Relaxed structures: InMnVF6

One point defect at a time was put into InMnVF6: V interstitial; O interstitial. The perfect cell has 27 atoms. Its lattice was held, and the atoms relaxed.

InMnVF6 (P312), spin-polarized, relaxed in r2SCAN+rVV10:
{"group": "P312", "cell": {"a": 5.474, "c": 5.588}, "sites": [["F", "6l", 0.3546, 0.0541, 0.1924], ["In", "1d", "1/3", "2/3", 0.5], ["Mn", "1a", 0, 0, 0], ["V", "1e", "2/3", "1/3", 0]]}

A neutral V interstitial in InMnVF6 (P312), 27-atom cell, spin-polarized, relaxed in r2SCAN:
{"group": "R32", "cell": {"a": 9.507, "c": 17.17}, "sites": [["F", "18f", 0.0857, 0.5327, 0.9338], ["F", "18f", 0.0894, 0.5413, 0.2736], ["F", "18f", 0.1071, 0.2207, 0.9419], ["In", "3b", 0, 0, 0.5], ["In", "6c", 0, 0, 0.1913], ["Mn", "9d", 0, 0.6564, 0], ["V", "3a", 0, 0, 0], ["V", "9d", 0, 0.3315, 0]]}

A neutral V interstitial in InMnVF6 (P312), 27-atom cell, spin-polarized, relaxed in PBEsol:
{"group": "R32", "cell": {"a": 9.485, "c": 17.093}, "sites": [["F", "18f", 0.0815, 0.5297, 0.9328], ["F", "18f", 0.0887, 0.5417, 0.274], ["F", "18f", 0.1054, 0.2187, 0.9417], ["In", "3b", 0, 0, 0.5], ["In", "6c", 0, 0, 0.1898], ["Mn", "9d", 0, 0.655, 0], ["V", "3a", 0, 0, 0], ["V", "9d", 0, 0.3306, 0]]}

A neutral V interstitial in InMnVF6 (P312), 27-atom cell, spin-polarized, relaxed in r2SCAN+rVV10:
{"group": "R32", "cell": {"a": 9.482, "c": 16.764}, "sites": [["F", "18f", 0.0796, 0.5298, 0.9307], ["F", "18f", 0.0916, 0.5425, 0.2736], ["F", "18f", 0.107, 0.2209, 0.9403], ["In", "3b", 0, 0, 0.5], ["In", "6c", 0, 0, 0.1918], ["Mn", "9d", 0, 0.6565, 0], ["V", "3a", 0, 0, 0], ["V", "9d", 0, 0.3319, 0]]}

A neutral O interstitial in InMnVF6 (P312), 27-atom cell, spin-polarized, relaxed in r2SCAN:
28
Lattice="5.4891 0 5.7234 -2.7446 4.7537 5.7234 -2.7446 -4.7537 5.7234" pbc="T T T"
F 1.271 1.798 4.657
F -2.191 3.018 4.66
F 0.542 -1.7 4.849
F -1.876 0.237 4.971
V -2.774 1.653 5.811
Mn -0.222 -0.27 6.271
F -1.206 -2.13 6.538
F 1.758 0.312 6.613
F 4.207 1.321 6.881
F -1.157 1.591 6.906
F -0.035 -0.648 8.287
In 2.251 -1.334 8.642
In -0.164 3.138 8.681
In -2.354 -1.342 8.762
F -4.273 1.124 10.138
F 0.934 -4.191 10.304
O -1.711 0.321 10.52
F 1.104 1.411 10.467
F 0.864 -1.508 10.764
V -2.776 1.353 11.304
Mn 2.661 -4.694 11.386
V -0.018 -3.02 11.512
Mn -0.063 0.168 11.712
F -3.716 0.065 12.396
F 2.005 3.152 12.475
F -0.706 -1.65 12.68
F 1.729 0.533 12.723
F -1.371 1.546 12.706

A neutral O interstitial in InMnVF6 (P312), 27-atom cell, spin-polarized, relaxed in PBEsol:
28
Lattice="5.476 0 5.6978 -2.738 4.7423 5.6978 -2.738 -4.7423 5.6978" pbc="T T T"
F -2.184 2.995 4.646
F 0.55 -1.699 4.858
F -1.847 0.238 4.956
V -2.772 1.646 5.794
Mn -0.232 -0.278 6.284
F -1.216 -2.125 6.525
F 1.731 0.33 6.555
F 4.18 1.321 6.859
F -1.202 1.583 6.899
F -0.046 -0.615 8.258
In 2.318 -1.342 8.569
In -2.396 -1.305 8.698
In -0.15 3.159 8.695
F -4.267 1.114 10.115
F 0.946 -4.255 10.274
F -1.396 -2.95 10.252
F 1.09 1.433 10.42
O -1.705 0.322 10.478
F 0.911 -1.52 10.713
V -2.767 1.351 11.287
Mn 2.658 -4.687 11.353
V -0.009 -3.011 11.434
Mn -0.082 0.155 11.591
F -3.721 0.068 12.364
F 1.98 3.161 12.419
F -0.716 -1.624 12.572
F 1.686 0.533 12.642
F -1.354 1.515 12.672

A neutral O interstitial in InMnVF6 (P312), 27-atom cell, spin-polarized, relaxed in r2SCAN+rVV10:
28
Lattice="5.4743 0 5.588 -2.7372 4.7409 5.588 -2.7372 -4.7409 5.588" pbc="T T T"
F -2.186 3.019 4.517
F 1.24 1.803 4.556
F 0.535 -1.697 4.685
F -1.867 0.246 4.806
V -2.767 1.652 5.668
Mn -0.216 -0.257 6.095
F -1.243 -2.118 6.339
F 1.767 0.291 6.479
F 4.206 1.301 6.774
F -1.141 1.587 6.756
F -0.04 -0.701 8.1
In 2.265 -1.352 8.453
In -0.144 3.151 8.492
In -2.336 -1.355 8.552
F -4.255 1.091 9.833
F 0.94 -4.14 10.028
F 1.089 1.402 10.197
O -1.703 0.3 10.255
F 0.875 -1.489 10.543
V -2.778 1.35 11.012
Mn 2.647 -4.674 11.114
V -0.014 -3.005 11.267
Mn -0.066 0.177 11.465
F -3.714 0.074 12.119
F 1.987 3.145 12.199
F -0.708 -1.634 12.442
F 1.741 0.525 12.449
F -1.381 1.563 12.419
